Relaxed structures from a DFT study of B on F's site in MgF2 (P42/mnm)

They can include metastable forms and reference structures, such as a clean host or a free molecule. Learned potentials proposed many of the starting structures, and made any amorphous part.

A periodic cell (BF51Mg26, charge +3, net moment 1 μB), relaxed in HSE06:
78
Lattice="9.2388 0 -3.0447 0 4.6194 -9.1341 4.6194 9.2388 0" pbc="T T T"
F 10.424 13.047 -10.887
F 8.21 5.504 -10.682
F 10.086 8.444 -10.719
Mg 11.584 11.349 -10.681
Mg 6.981 7.119 -10.636
F 8.237 10.229 -10.617
Mg 5.004 4.644 -9.348
F 1.567 5.577 -9.181
F 10.551 6.136 -9.235
F 10.575 10.721 -9.161
F 12.512 12.421 -9.24
Mg 9.164 4.712 -9.126
F 6.051 6.167 -9.141
F 3.207 7.691 -9.113
F 7.908 7.869 -9.121
Mg 4.627 9.185 -9.133
Mg 9.241 9.277 -9.149
F 5.992 10.694 -9.109
F 7.589 12.86 -9.126
B 2.212 4.614 -8.45
F 5.476 3.766 -7.731
F 1.306 3.926 -7.657
F 3.225 5.315 -7.713
F 10.247 8.365 -7.66
Mg 11.604 11.514 -7.663
F 8.293 5.531 -7.621
Mg 6.996 6.995 -7.585
F 5.617 8.401 -7.604
F 3.625 9.92 -7.587
F 8.385 10.094 -7.614
F 12.933 10.075 -7.586
Mg 2.266 7.253 -7.502
Mg 6.917 11.227 -7.517
F 3.246 3.116 -6.189
F 7.854 3.249 -6.203
F 5.927 6.034 -6.191
Mg 4.662 4.516 -6.071
Mg 9.259 4.597 -6.127
F 10.594 6.021 -6.116
F 7.95 7.815 -6.066
Mg 9.37 9.216 -6.108
F 10.633 10.719 -6.13
F 3.328 7.734 -6.039
Mg 4.64 9.181 -6.028
F 5.9 10.674 -6.049
Mg 6.978 2.447 -4.679
F 0.941 3.77 -4.655
F 3.629 5.41 -4.65
F 8.281 5.484 -4.651
F 8.327 10.118 -4.655
Mg 2.285 2.311 -4.588
F 5.531 3.689 -4.581
Mg 11.57 6.752 -4.613
Mg 2.322 6.886 -4.555
Mg 6.912 6.897 -4.638
F 5.592 8.328 -4.572
F 12.861 10.151 -4.614
F 10.149 3.67 -4.547
F 10.424 8.466 -4.446
F 5.972 5.935 -3.186
F 6.082 1.413 -3.064
F 3.26 3.149 -3.103
F 7.847 3.239 -3.08
Mg 4.58 4.585 -3.092
Mg 9.139 4.709 -3.089
F 10.572 6.02 -3.079
F 7.881 7.743 -3.075
Mg 9.082 9.237 -3.136
Mg 12.096 9.298 -3.115
F 1.42 1.39 -3.036
F 12.593 7.525 -3.046
F 3.259 7.734 -3.017
Mg 4.67 9.162 -2.991
Mg 6.695 6.875 -1.679
Mg 2.353 2.34 -1.608
F 3.81 0.885 -1.517
F 5.538 3.75 -1.539
F 3.655 5.355 -1.529

A periodic cell (BF51Mg26, charge +2), relaxed in HSE06:
78
Lattice="9.2388 0 -3.0447 0 4.6194 -9.1341 4.6194 9.2388 0" pbc="T T T"
F 10.096 12.813 -10.799
F 8.402 5.607 -10.69
Mg 6.988 7.036 -10.68
F 10.07 8.358 -10.691
Mg 11.568 11.439 -10.743
F 8.343 10.276 -10.635
F 10.684 6.004 -9.175
F 6.134 6.116 -9.152
F 7.502 3.461 -9.139
Mg 5.633 4.356 -9.126
Mg 9.236 4.674 -9.124
B 2.763 5.086 -9.102
F 3.137 7.894 -9.129
F 7.843 7.933 -9.137
Mg 4.623 9.261 -9.14
Mg 9.231 9.296 -9.136
F 6.066 10.673 -9.133
F 10.659 10.678 -9.139
F 7.572 12.862 -9.101
Mg 4.621 13.807 -9.12
F 3.684 5.434 -7.962
F 8.314 5.57 -7.624
Mg 11.539 6.934 -7.612
Mg 2.223 7.042 -7.603
Mg 6.978 7.034 -7.602
F 5.52 8.341 -7.638
F 10.134 8.35 -7.644
F 3.756 10.165 -7.583
F 12.993 10.156 -7.632
F 8.359 10.262 -7.625
F 5.485 3.56 -7.457
Mg 11.576 11.431 -7.526
Mg 6.831 11.5 -7.527
F 5.378 12.838 -7.542
F 5.96 6.013 -6.179
F 7.803 3.213 -6.079
F 3.132 3.279 -6.099
Mg 9.195 4.628 -6.096
F 10.639 5.984 -6.12
F 3.223 7.811 -6.127
F 7.801 7.899 -6.076
Mg 4.64 9.189 -6.08
Mg 9.231 9.248 -6.105
Mg 4.615 4.567 -6.014
F 6.035 10.574 -6.033
F 10.691 10.557 -6.026
F 0.819 3.667 -4.579
F 3.702 5.522 -4.576
F 8.302 5.58 -4.601
Mg 6.885 6.933 -4.604
Mg 11.54 6.918 -4.612
F 5.488 8.293 -4.552
F 10.116 8.286 -4.604
F 8.353 10.188 -4.557
F 8.409 0.958 -4.507
Mg 2.283 2.31 -4.549
Mg 6.928 2.287 -4.524
F 5.486 3.647 -4.536
F 10.052 3.691 -4.546
F 7.794 3.295 -3.064
Mg 9.168 4.695 -3.065
F 6.013 5.967 -3.106
F 10.658 5.964 -3.1
F 12.424 7.838 -3.056
F 3.185 7.871 -3.062
Mg 9.238 9.182 -3.128
F 1.452 1.366 -2.991
F 5.991 1.369 -2.956
F 3.197 3.198 -3.007
Mg 4.593 4.607 -3.037
F 7.763 7.89 -3.038
Mg 4.614 9.24 -3.034
Mg 6.826 6.885 -1.611
Mg 2.225 2.409 -1.518
F 5.511 3.721 -1.51
F 3.728 5.549 -1.522
F 5.453 8.26 -1.535
F 3.642 0.806 -1.149

A periodic cell (BF51Mg26, charge +1, net moment 1 μB), relaxed in HSE06:
78
Lattice="9.2388 0 -3.0447 0 4.6194 -9.1341 4.6194 9.2388 0" pbc="T T T"
F 10.14 8.307 -10.687
F 8.265 5.362 -10.594
Mg 6.938 6.878 -10.639
F 8.33 10.138 -10.634
Mg 11.474 11.499 -10.61
F 10.125 12.943 -10.643
F 7.861 7.802 -9.15
Mg 4.623 4.624 -9.131
F 6 6.032 -9.119
F 10.625 6.043 -9.144
F 3.228 7.825 -9.119
Mg 4.637 9.242 -9.138
Mg 9.252 9.197 -9.131
F 10.638 10.604 -9.091
F 5.991 10.705 -9.118
F 12.461 12.418 -9.121
F 7.819 12.475 -9.122
Mg 9.235 4.62 -9.037
Mg 4.629 13.378 -8.853
F 5.529 3.71 -7.602
F 3.637 5.519 -7.649
F 8.307 5.531 -7.585
Mg 6.929 6.949 -7.61
Mg 2.308 6.955 -7.601
F 10.177 8.338 -7.606
F 5.548 8.357 -7.633
F 8.374 10.116 -7.611
F 12.996 10.146 -7.577
F 3.707 10.164 -7.624
Mg 7.024 11.488 -7.578
Mg 11.567 11.54 -7.589
F 0.994 3.605 -7.384
F 3.286 3.205 -6.086
F 7.847 3.234 -6.059
Mg 4.601 4.669 -6.11
Mg 9.233 4.662 -6.087
F 6.007 6.045 -6.111
F 10.631 6.063 -6.134
F 7.864 7.836 -6.093
F 3.22 7.869 -6.103
Mg 9.275 9.224 -6.076
Mg 4.628 9.258 -6.113
F 6.08 10.59 -6.081
F 10.725 10.613 -6.027
Mg 2.342 2.315 -4.604
Mg 6.846 2.44 -4.56
F 5.539 3.813 -4.571
F 10.24 3.879 -4.613
F 8.301 5.524 -4.553
F 3.722 5.596 -4.578
Mg 6.946 6.934 -4.585
Mg 11.491 6.877 -4.581
Mg 2.333 6.973 -4.572
F 5.54 8.295 -4.622
F 10.144 8.307 -4.551
F 8.389 10.17 -4.575
F 8.732 1.252 -4.487
F 0.918 3.704 -4.521
F 1.499 1.367 -3.094
F 6.089 1.383 -3.085
F 3.288 3.276 -3.142
Mg 4.637 4.698 -3.054
Mg 4.741 9.177 -3.116
F 7.895 3.182 -3.035
Mg 9.235 4.649 -3.046
F 10.596 6.019 -3.02
F 6.024 6.073 -3.028
F 12.356 7.752 -3.04
F 3.238 7.898 -2.984
F 7.818 7.872 -3.037
Mg 9.247 9.245 -3.045
Mg 2.456 2.47 -1.626
F 3.737 0.958 -1.525
F 5.544 3.713 -1.546
F 3.692 5.516 -1.517
Mg 6.965 6.932 -1.517
F 5.48 8.317 -1.468
B 0.613 1.48 -0.582

A periodic cell (BF51Mg26, net moment 2 μB), relaxed in HSE06:
78
Lattice="9.2388 0 -3.0447 0 4.6194 -9.1341 4.6194 9.2388 0" pbc="T T T"
Mg 6.915 6.919 -10.658
F 8.326 10.143 -10.652
F 8.197 5.425 -10.645
F 10.184 8.372 -10.637
Mg 11.485 11.483 -10.615
F 10.128 12.932 -10.644
Mg 9.25 4.637 -9.159
Mg 4.63 4.65 -9.133
B 1.318 5.96 -9.141
F 10.665 6.047 -9.089
F 6.001 6.055 -9.124
F 7.849 7.822 -9.149
F 3.305 7.912 -9.138
Mg 9.226 9.227 -9.123
Mg 4.668 9.284 -9.13
F 6.057 10.646 -9.141
F 10.618 10.621 -9.089
F 12.443 12.44 -9.132
F 7.817 12.52 -9.139
F 5.538 3.722 -7.619
F 8.315 5.521 -7.627
F 3.764 5.579 -7.591
Mg 6.935 6.938 -7.612
Mg 11.558 6.938 -7.582
F 10.145 8.329 -7.604
F 5.554 8.356 -7.595
F 3.71 10.141 -7.589
F 8.321 10.154 -7.618
F 12.97 10.17 -7.588
Mg 6.943 11.569 -7.622
Mg 11.557 11.555 -7.602
F 5.436 12.835 -7.604
Mg 2.44 7.058 -7.519
F 7.851 3.202 -6.074
F 3.231 3.252 -6.118
Mg 4.647 4.632 -6.088
Mg 9.221 4.61 -6.113
F 6.037 6.036 -6.086
F 10.619 5.998 -6.113
F 7.854 7.844 -6.095
Mg 9.241 9.249 -6.094
Mg 4.662 9.278 -6.06
F 6.059 10.641 -6.104
F 10.613 10.661 -6.1
F 3.268 7.896 -6
Mg 2.324 2.328 -4.609
Mg 6.919 2.294 -4.571
F 0.909 3.713 -4.59
F 5.571 3.734 -4.574
F 10.185 3.755 -4.596
F 8.322 5.518 -4.574
F 3.746 5.562 -4.575
Mg 6.95 6.946 -4.572
Mg 11.486 6.862 -4.59
F 10.133 8.312 -4.576
F 12.821 10.043 -4.579
F 8.343 10.161 -4.575
F 5.561 8.352 -4.545
F 1.437 1.436 -3.097
F 5.999 1.411 -3.051
F 3.278 3.279 -3.145
Mg 4.668 4.666 -3.063
F 6.065 6.024 -3.055
Mg 9.248 9.235 -3.052
F 7.882 3.163 -3.046
Mg 9.227 4.596 -3.05
F 10.589 5.981 -3.038
F 12.324 7.696 -3.037
F 3.211 7.825 -3.023
F 7.846 7.856 -3.039
Mg 13.63 9.014 -3.045
Mg 4.644 9.259 -3.019
Mg 2.442 2.444 -1.625
F 3.762 0.956 -1.544
F 5.559 3.738 -1.541
F 3.715 5.524 -1.538
Mg 6.948 6.942 -1.528
F 5.446 8.217 -1.529

A periodic cell (BF51Mg26, charge -1, net moment 3 μB), relaxed in HSE06:
78
Lattice="9.2388 0 -3.0447 0 4.6194 -9.1341 4.6194 9.2388 0" pbc="T T T"
Mg 6.93 6.91 -10.66
F 8.341 10.126 -10.672
F 8.091 5.34 -10.584
Mg 11.505 11.503 -10.625
F 10.136 12.94 -10.64
F 10.321 8.541 -10.5
Mg 9.243 4.631 -9.172
Mg 4.593 4.658 -9.131
F 10.65 6.03 -9.075
F 5.975 6.072 -9.113
B 0.966 6.329 -9.143
F 7.868 7.824 -9.142
F 3.356 7.878 -9.132
Mg 4.662 9.271 -9.127
Mg 9.224 9.28 -9.111
F 6.061 10.63 -9.138
F 10.596 10.704 -9.067
F 12.471 12.409 -9.107
F 7.846 12.46 -9.134
F 5.55 3.742 -7.614
F 8.301 5.517 -7.636
F 3.762 5.561 -7.57
Mg 6.934 6.937 -7.616
Mg 2.363 6.988 -7.59
F 5.581 8.369 -7.587
F 10.166 8.371 -7.602
F 3.726 10.148 -7.586
F 8.305 10.147 -7.593
F 12.949 10.132 -7.598
Mg 6.928 11.565 -7.614
Mg 11.565 11.564 -7.588
F 5.447 12.835 -7.597
F 3.224 3.236 -6.107
F 7.873 3.206 -6.069
Mg 4.64 4.628 -6.087
Mg 9.233 4.655 -6.128
F 6.051 6.023 -6.081
F 10.598 6.086 -6.146
F 3.291 7.834 -6.053
F 7.869 7.824 -6.092
Mg 9.252 9.243 -6.086
Mg 4.651 9.252 -6.064
F 6.048 10.635 -6.087
F 10.594 10.687 -6.103
F 10.33 3.921 -4.734
F 12.723 9.955 -4.659
Mg 2.321 2.324 -4.584
Mg 6.944 2.288 -4.562
F 0.914 3.724 -4.598
F 5.546 3.709 -4.593
F 3.734 5.527 -4.562
F 8.35 5.501 -4.557
Mg 2.328 6.947 -4.574
Mg 6.971 6.91 -4.562
Mg 11.513 6.871 -4.587
F 5.564 8.321 -4.559
F 10.144 8.316 -4.569
F 8.341 10.144 -4.58
F 1.422 1.4 -3.12
F 5.995 1.411 -3.056
F 3.287 3.212 -3.102
Mg 9.354 4.436 -3.05
Mg 4.662 4.618 -3.054
F 6.051 6.004 -3.061
F 3.237 7.786 -3.058
Mg 13.719 9.091 -3.056
F 7.742 3.279 -3.045
F 10.612 5.989 -3.041
F 12.388 7.723 -3.043
F 7.847 7.847 -3.044
Mg 4.644 9.231 -3.02
Mg 9.253 9.232 -3.047
F 3.765 0.936 -1.56
Mg 2.37 2.366 -1.556
F 5.558 3.728 -1.521
F 3.728 5.521 -1.541
Mg 6.96 6.912 -1.536
F 5.468 8.201 -1.545

A periodic cell (BF51Mg26, charge -2, net moment 2 μB), relaxed in HSE06:
78
Lattice="9.2388 0 -3.0447 0 4.6194 -9.1341 4.6194 9.2388 0" pbc="T T T"
Mg 7.004 6.954 -10.664
F 8.389 10.207 -10.607
Mg 11.514 11.512 -10.628
F 10.163 12.972 -10.638
F 8.069 5.28 -10.508
F 10.376 8.593 -10.453
Mg 9.232 4.581 -9.145
Mg 4.609 4.661 -9.129
F 10.598 6.018 -9.109
F 5.987 6.074 -9.096
F 3.28 7.805 -9.096
F 7.905 7.836 -9.113
Mg 4.593 9.232 -9.115
Mg 9.256 9.306 -9.092
F 6.032 10.62 -9.139
F 12.521 12.348 -9.081
F 7.86 12.446 -9.119
F 10.594 10.754 -9.045
Mg 2.15 6.891 -7.714
F 5.577 3.77 -7.622
F 3.661 5.491 -7.602
F 8.307 5.497 -7.621
Mg 6.949 6.938 -7.615
F 5.593 8.374 -7.592
F 10.224 8.396 -7.61
F 3.704 10.124 -7.583
F 8.31 10.133 -7.57
F 12.934 10.074 -7.613
Mg 6.918 11.541 -7.619
F 5.512 12.908 -7.617
Mg 11.572 11.553 -7.541
F 10.567 6.178 -6.193
F 3.231 3.192 -6.12
F 7.962 3.208 -6.103
Mg 4.633 4.61 -6.097
Mg 9.302 4.671 -6.122
F 6.029 6.046 -6.091
F 3.297 7.748 -6.123
F 7.903 7.821 -6.098
Mg 4.62 9.206 -6.083
Mg 9.325 9.251 -6.071
F 6.014 10.638 -6.088
F 10.632 10.696 -6.084
F 10.548 4.085 -4.809
F 5.571 3.681 -4.67
F 12.643 9.751 -4.737
Mg 2.351 2.301 -4.578
F 0.97 3.733 -4.6
F 3.716 5.445 -4.56
F 8.372 5.512 -4.591
Mg 2.36 6.917 -4.626
Mg 6.99 6.907 -4.566
Mg 11.556 6.856 -4.597
F 5.592 8.321 -4.59
F 8.343 10.107 -4.584
F 10.182 8.313 -4.547
Mg 7.309 2.351 -4.407
B 9.634 2.113 -3.203
F 1.4 1.381 -3.135
F 3.342 3.114 -3.09
Mg 4.764 4.508 -3.054
F 6.018 6.059 -3.058
F 3.325 7.684 -3.113
Mg 13.763 9.197 -3.061
F 6.07 1.432 -3.042
Mg 9.278 4.425 -3.045
F 10.607 6.025 -3.034
F 12.477 7.704 -3.028
F 7.878 7.845 -3.049
Mg 4.648 9.178 -3.045
Mg 9.29 9.273 -3.043
F 7.321 3.729 -2.903
F 3.754 5.492 -1.558
F 3.702 0.895 -1.535
Mg 2.253 2.341 -1.517
Mg 6.965 6.917 -1.53
F 5.554 8.28 -1.523
F 5.445 3.626 -1.4

A periodic cell (BF51Mg26, charge -3, net moment 1 μB), relaxed in HSE06:
78
Lattice="9.2388 0 -3.0447 0 4.6194 -9.1341 4.6194 9.2388 0" pbc="T T T"
Mg 7.285 6.938 -10.823
F 8.37 10.166 -10.631
Mg 11.535 11.546 -10.619
F 10.127 12.963 -10.642
F 7.894 5.101 -10.364
F 10.51 8.693 -10.346
Mg 9.234 4.562 -9.139
Mg 4.586 4.687 -9.137
F 10.586 6.026 -9.094
F 3.313 7.786 -9.078
F 7.953 7.812 -9.114
Mg 4.62 9.201 -9.123
Mg 9.26 9.321 -9.088
F 6.04 10.621 -9.14
F 7.861 12.425 -9.116
F 5.932 6.075 -9.045
F 10.546 10.825 -9.038
F 12.573 12.261 -9.029
Mg 2.07 6.932 -7.737
Mg 6.933 6.93 -7.651
F 5.558 3.788 -7.625
F 3.589 5.479 -7.612
F 8.292 5.484 -7.617
F 5.622 8.401 -7.572
F 10.249 8.419 -7.607
F 12.905 10.042 -7.619
F 3.723 10.135 -7.598
F 8.291 10.119 -7.564
Mg 6.898 11.536 -7.612
F 5.49 12.887 -7.608
Mg 11.55 11.555 -7.527
F 10.538 6.235 -6.215
F 3.197 3.197 -6.128
F 7.96 3.205 -6.099
Mg 4.582 4.639 -6.12
Mg 9.294 4.692 -6.133
F 6.016 6.053 -6.089
F 3.352 7.717 -6.104
F 7.905 7.805 -6.117
Mg 4.618 9.216 -6.087
Mg 9.319 9.228 -6.067
F 6.005 10.65 -6.059
F 10.6 10.684 -6.104
F 10.63 4.175 -4.912
F 5.492 3.615 -4.787
F 12.612 9.763 -4.846
F 0.987 3.749 -4.59
F 8.401 5.546 -4.602
Mg 11.584 6.824 -4.613
Mg 2.381 6.911 -4.632
Mg 6.993 6.909 -4.577
F 5.619 8.347 -4.596
F 8.316 10.085 -4.59
Mg 2.369 2.321 -4.544
F 3.713 5.424 -4.549
F 10.178 8.309 -4.537
Mg 7.288 2.329 -4.411
F 1.36 1.423 -3.111
F 6.022 1.436 -3.054
B 9.486 2.175 -3.07
F 3.396 3.08 -3.066
F 7.11 3.825 -3.069
Mg 9.374 4.436 -3.061
F 5.995 6.106 -3.074
F 3.353 7.653 -3.117
F 12.477 7.708 -3.057
F 7.876 7.841 -3.051
Mg 4.659 9.164 -3.057
Mg 9.075 0.035 -3.041
Mg 4.927 4.393 -3.048
F 10.636 6.04 -3.03
Mg 9.267 9.292 -3.028
F 3.806 5.465 -1.561
F 3.619 0.874 -1.524
Mg 6.955 6.921 -1.533
F 5.556 8.305 -1.518
Mg 2.12 2.392 -1.431
F 5.546 3.594 -1.332

A periodic cell (BF51Mg26, charge -4), relaxed in HSE06:
78
Lattice="9.2388 0 -3.0447 0 4.6194 -9.1341 4.6194 9.2388 0" pbc="T T T"
Mg 7.471 6.951 -10.843
F 8.377 10.159 -10.629
Mg 11.534 11.547 -10.612
F 10.114 12.965 -10.642
F 7.834 5.076 -10.321
F 10.648 8.807 -10.294
Mg 9.23 4.574 -9.149
Mg 4.556 4.705 -9.134
F 3.277 7.769 -9.078
F 7.944 7.831 -9.055
Mg 4.604 9.163 -9.128
Mg 9.283 9.309 -9.095
F 6.039 10.606 -9.146
F 7.844 12.423 -9.123
F 10.601 6.002 -9.036
F 5.882 6.076 -8.983
F 10.501 10.883 -9.029
F 12.585 12.241 -9.021
Mg 1.95 6.956 -7.725
F 5.539 3.805 -7.63
F 3.548 5.469 -7.606
F 8.297 5.484 -7.601
Mg 6.921 6.921 -7.641
F 5.616 8.403 -7.561
F 10.256 8.406 -7.606
F 12.894 10.037 -7.621
F 8.279 10.103 -7.575
F 3.749 10.151 -7.606
Mg 6.89 11.521 -7.622
F 5.482 12.872 -7.609
Mg 11.526 11.57 -7.526
F 10.534 6.251 -6.206
F 10.553 10.676 -6.164
F 3.187 3.19 -6.149
F 7.948 3.22 -6.137
Mg 4.564 4.652 -6.128
Mg 9.31 4.679 -6.12
F 6.014 6.058 -6.074
F 3.384 7.701 -6.074
F 7.901 7.804 -6.109
Mg 4.609 9.216 -6.083
Mg 9.324 9.217 -6.072
F 6.012 10.641 -6.062
F 10.686 4.203 -4.918
F 12.515 9.671 -4.891
F 5.474 3.623 -4.824
Mg 2.392 2.328 -4.553
F 0.986 3.741 -4.593
F 8.415 5.554 -4.601
Mg 11.603 6.822 -4.609
Mg 2.4 6.898 -4.622
Mg 6.997 6.907 -4.57
F 5.623 8.346 -4.593
F 8.328 10.08 -4.6
F 3.707 5.406 -4.542
F 10.166 8.294 -4.532
Mg 7.5 2.297 -4.39
F 1.381 1.388 -3.181
Mg 9.112 0.056 -3.069
F 6.07 1.447 -3.055
B 9.442 2.185 -3.052
F 3.416 3.067 -3.082
F 7.098 3.829 -3.104
Mg 4.981 4.329 -3.06
F 6.004 6.094 -3.076
F 3.39 7.607 -3.125
Mg 4.65 9.171 -3.051
Mg 9.386 4.414 -3.043
F 10.635 6.054 -3.032
F 12.485 7.717 -3.047
F 7.884 7.842 -3.049
Mg 9.295 9.326 -3.026
F 3.822 5.466 -1.551
F 3.607 0.866 -1.536
Mg 6.956 6.906 -1.538
F 5.554 8.278 -1.534
Mg 1.991 2.348 -1.418
F 5.571 3.593 -1.323

A periodic cell (BF51Mg26, charge +3, net moment 1 μB), relaxed in HSE06:
78
Lattice="9.2388 0 -3.0447 0 4.6194 -9.1341 4.6194 9.2388 0" pbc="T T T"
Mg 6.878 7.09 -10.672
F 10.066 8.368 -10.698
Mg 11.453 11.337 -10.714
F 8.269 10.208 -10.612
F 10.259 12.963 -10.628
F 8.107 5.369 -10.529
F 10.659 6.088 -9.221
F 3.106 7.827 -9.151
Mg 4.592 9.296 -9.155
F 12.45 12.375 -9.15
Mg 6.523 4.542 -9.129
Mg 9.41 4.611 -9.124
B 2.938 4.961 -9.128
F 5.905 6.279 -9.143
F 7.853 7.86 -9.144
Mg 9.197 9.26 -9.114
F 10.611 10.619 -9.107
F 6.003 10.731 -9.131
F 7.705 12.807 -9.122
F 3.515 5.489 -7.952
F 8.073 5.38 -7.811
F 0.9 3.748 -7.653
F 5.653 3.722 -7.63
Mg 11.558 6.943 -7.576
Mg 6.902 7.094 -7.604
F 10.149 8.345 -7.628
F 5.523 8.445 -7.624
F 3.637 10.05 -7.597
F 12.96 10.109 -7.566
F 8.304 10.185 -7.606
Mg 6.87 11.49 -7.556
Mg 2.313 7.215 -7.502
Mg 11.532 11.373 -7.524
F 3.207 3.256 -6.155
F 10.528 6.004 -6.167
F 5.931 6.084 -6.184
F 7.817 3.151 -6.086
Mg 4.704 4.547 -6.088
Mg 9.123 4.604 -6.108
F 7.847 7.833 -6.098
Mg 9.229 9.222 -6.075
F 5.969 10.696 -6.053
F 3.288 7.839 -6.025
Mg 4.646 9.26 -6.043
F 10.607 10.6 -6.019
F 3.68 5.505 -4.66
Mg 2.335 2.293 -4.576
F 5.551 3.713 -4.559
F 10.035 3.726 -4.551
F 8.218 5.527 -4.617
Mg 11.457 6.853 -4.621
Mg 6.893 6.966 -4.595
F 10.145 8.299 -4.575
F 8.354 0.918 -4.456
Mg 6.899 2.282 -4.531
F 0.915 3.729 -4.539
F 5.57 8.387 -4.534
F 8.322 10.116 -4.519
F 3.275 3.216 -3.103
Mg 4.594 4.675 -3.102
Mg 9.092 4.677 -3.063
F 10.516 5.981 -3.097
F 5.955 6.064 -3.106
Mg 9.299 9.15 -3.057
F 1.432 1.433 -2.973
F 5.946 1.417 -2.956
F 7.822 3.204 -3.037
F 12.377 7.662 -3.04
F 3.227 7.806 -3.004
F 7.832 7.856 -2.985
Mg 13.63 9.051 -3.021
Mg 4.628 9.242 -3.002
Mg 2.27 2.567 -1.645
F 3.611 5.468 -1.552
Mg 6.821 6.889 -1.602
F 5.505 3.829 -1.542
F 5.511 8.354 -1.454
F 3.502 0.859 -1.175

A periodic cell (BF51Mg26, charge +4), relaxed in DD-RSH-CAM:
78
Lattice="9.2388 0 -3.0447 0 4.6194 -9.1341 4.6194 9.2388 0" pbc="T T T"
F 10.411 13.075 -10.904
F 8.184 5.504 -10.669
F 10.156 8.379 -10.703
Mg 11.602 11.349 -10.68
Mg 7.019 7.155 -10.625
F 8.388 10.071 -10.636
Mg 5.051 4.721 -9.373
F 1.523 5.426 -9.339
F 7.494 12.804 -9.256
F 10.602 6.104 -9.217
F 10.589 10.721 -9.17
F 12.458 12.471 -9.245
Mg 9.153 4.732 -9.105
F 6.085 6.221 -9.143
F 3.179 7.662 -9.116
F 7.945 7.866 -9.101
Mg 4.622 9.166 -9.142
Mg 9.342 9.202 -9.112
F 6.065 10.702 -9.138
B 2.183 4.553 -8.553
F 3.166 5.268 -7.862
F 5.435 3.828 -7.748
F 1.33 3.9 -7.71
F 12.873 10.161 -7.718
Mg 11.542 11.594 -7.681
F 8.303 5.553 -7.601
Mg 7.012 7.016 -7.567
F 10.266 8.347 -7.592
F 5.609 8.404 -7.616
F 3.681 9.958 -7.618
F 8.414 10.074 -7.633
Mg 2.319 7.2 -7.471
Mg 6.952 11.202 -7.486
F 3.246 3.116 -6.175
F 7.835 3.25 -6.186
F 5.937 6.053 -6.16
Mg 9.234 4.627 -6.117
F 10.624 6.017 -6.101
Mg 4.65 9.186 -6.068
Mg 9.351 9.235 -6.089
F 10.63 10.743 -6.135
Mg 4.675 4.514 -6.042
F 3.326 7.755 -6.017
F 7.902 7.837 -6.019
F 5.943 10.643 -6.034
Mg 6.953 2.458 -4.666
Mg 2.27 2.325 -4.577
F 10.157 3.664 -4.588
F 0.903 3.761 -4.64
F 3.664 5.426 -4.632
F 8.293 5.509 -4.579
Mg 11.56 6.754 -4.6
Mg 6.867 6.916 -4.61
F 8.314 10.112 -4.626
F 12.801 10.097 -4.625
F 5.548 3.735 -4.549
Mg 2.341 6.876 -4.53
F 5.51 8.367 -4.508
F 10.375 8.47 -4.42
Mg 4.446 9.361 -3.17
F 6.087 1.447 -3.06
F 3.243 3.149 -3.099
F 7.88 3.215 -3.09
Mg 4.569 4.594 -3.075
Mg 9.248 4.616 -3.114
F 5.918 6.036 -3.088
F 10.612 5.992 -3.068
F 12.543 7.566 -3.071
Mg 9.051 9.221 -3.127
Mg 12.018 9.32 -3.077
F 1.377 1.353 -3.011
F 3.293 7.77 -2.978
F 7.752 7.779 -2.946
Mg 2.351 2.338 -1.621
Mg 6.952 6.589 -1.636
F 3.818 0.883 -1.525
F 5.578 3.8 -1.54
F 3.68 5.38 -1.514

A periodic cell (BF51Mg26, charge +3, net moment 1 μB), relaxed in DD-RSH-CAM:
78
Lattice="9.2388 0 -3.0447 0 4.6194 -9.1341 4.6194 9.2388 0" pbc="T T T"
F 10.398 13.042 -10.882
F 8.183 5.494 -10.673
F 10.075 8.437 -10.709
Mg 11.573 11.344 -10.683
Mg 6.977 7.13 -10.639
F 8.263 10.202 -10.631
Mg 5.029 4.671 -9.36
F 1.625 5.568 -9.155
F 10.555 6.141 -9.228
F 10.602 10.695 -9.158
F 12.481 12.43 -9.235
Mg 9.15 4.722 -9.117
F 6.078 6.175 -9.147
F 3.172 7.706 -9.11
F 7.891 7.88 -9.126
Mg 4.633 9.194 -9.135
Mg 9.242 9.267 -9.142
F 6.052 10.673 -9.095
F 7.602 12.896 -9.094
B 2.252 4.627 -8.416
F 5.459 3.796 -7.741
F 3.228 5.322 -7.678
Mg 11.606 11.512 -7.663
F 1.357 3.954 -7.633
F 8.305 5.544 -7.62
Mg 6.995 7 -7.585
F 5.582 8.377 -7.61
F 10.214 8.352 -7.645
F 3.664 9.958 -7.597
F 8.397 10.091 -7.615
F 12.951 10.096 -7.607
Mg 2.255 7.258 -7.492
Mg 6.946 11.23 -7.501
F 3.251 3.107 -6.165
F 7.835 3.251 -6.199
F 5.954 6.023 -6.188
Mg 4.674 4.514 -6.062
Mg 9.248 4.599 -6.13
F 10.616 5.995 -6.12
F 7.921 7.824 -6.071
Mg 9.359 9.222 -6.105
F 10.629 10.723 -6.146
F 3.283 7.779 -6.037
Mg 4.643 9.184 -6.036
F 5.945 10.645 -6.048
Mg 6.958 2.443 -4.688
F 0.914 3.762 -4.659
F 3.656 5.428 -4.652
Mg 2.282 2.311 -4.58
F 5.519 3.684 -4.579
F 10.142 3.664 -4.562
F 8.303 5.484 -4.648
Mg 11.561 6.746 -4.617
Mg 2.315 6.892 -4.552
Mg 6.912 6.891 -4.645
F 5.564 8.307 -4.589
F 8.34 10.112 -4.638
F 12.807 10.139 -4.64
F 10.393 8.461 -4.442
F 5.999 5.909 -3.193
F 6.106 1.41 -3.061
F 3.244 3.167 -3.104
F 7.834 3.235 -3.087
Mg 4.581 4.589 -3.094
Mg 9.153 4.685 -3.103
F 10.588 5.983 -3.08
F 12.505 7.538 -3.05
F 7.869 7.727 -3.09
Mg 9.081 9.208 -3.137
Mg 12.088 9.315 -3.118
F 1.426 1.402 -3.039
F 3.219 7.741 -3.026
Mg 4.641 9.174 -3.029
Mg 6.733 6.819 -1.691
Mg 2.357 2.347 -1.617
F 3.834 0.884 -1.531
F 5.526 3.751 -1.537
F 3.687 5.381 -1.529
